Tetragonal Ta3Pd2Zn from first principles

Ta3Pd2Zn was modelled from Zr3Pd2Zn (P4mm) by replacing Zr by Ta.

Structure relaxed by r2SCAN in our DFT code. Relaxed separately: PBEsol (our DFT code).

Computing times, on virtual CPUs of a shared Intel Xeon server
Method | k-points | One run
r2SCAN (our DFT code) | 11×11×4 | 1.7 min on 1 CPU
PBEsol (our DFT code) | 11×11×4 | 64 s on 1 CPU
r2SCAN+D3(BJ) (our DFT code) | 11×11×4 | 70 s on 1 CPU
MGGAC (VASP) | 11×11×4 | not given
HSE06 (our DFT code) | 9×9×3 | 2.2 min on 2 CPUs
One run is the wall time to compute the 6-atom cell from scratch, at fixed geometry with those k-points, plus any analysis of its bands, orbitals and charges, which differs between methods.

The cell's proportions changed by 36% as it relaxed. The plasma energy is the unscreened one, from the bands' slopes on the Fermi surface, which was sampled on a fine grid of its own, and not on the k-mesh. It is not the plasmon's energy, which is shifted by transitions between bands. Among metals that have been measured, Drude fits to optical data mostly come within 10% of such values for simple and noble metals. They are up to about 40% lower for transition metals and their compounds, and lower still for strongly correlated ones. The mean over directions is a root mean square, and can be far from the value in any one direction: here the values in the basal plane and along c differ by a factor of up to 1.9. Spin-orbit coupling can matter with Ta: in tests on metals with 5d elements, it lowered the plasma energy by 5% typically and 17% at most. The product ρλ of resistivity and mean free path follows from the Fermi surface alone, which was sampled on a fine grid of its own, and not on the k-mesh. It assumes one mean free path λ for all electrons, and gives neither ρ nor λ by itself. The smaller it is, the less resistivity a thin film's or wire's surfaces add. As a guide to real films it is rough: among metals that have been measured, fits to resistivity against thickness match it for some, and are larger for most, at times tenfold. The mean over directions is a harmonic one, and can be far from the value in any one direction: here the values in the basal plane and along c differ by a factor of up to 3.6. Spin-orbit coupling can matter with Ta: in tests on W and Pt, it raised ρλ by 10 to 25%.

The crystal is tetragonal, P4mm (No. 99), with a = 2.833 Å, c = 11.988 Å. Its sites are Zn 1b (1/2, 1/2, 0.8430); Ta 1a (0, 0, 0.0058), 1a (0, 0, 0.3458), 1b (1/2, 1/2, 0.5311); Pd 1a (0, 0, 0.6983), 1b (1/2, 1/2, 0.1752).

Method | Formation energy (eV/atom) | Volume per atom (Å³) | Drude plasma energy (mean over directions), in eV | Resistivity times mean free path, ρλ (mean over directions), in 10⁻¹⁶ Ω m²
r2SCAN | −0.248 | 16.03 | 4.40 | 11.5
PBEsol | −0.256 | 15.76 | 4.50 | 10.1

It has no band gap in r2SCAN, and the states at the Fermi level are mainly Ta d. It has none in HSE06 either.

At 0 K, PBEsol finds no imaginary vibration in a supercell of 300 atoms.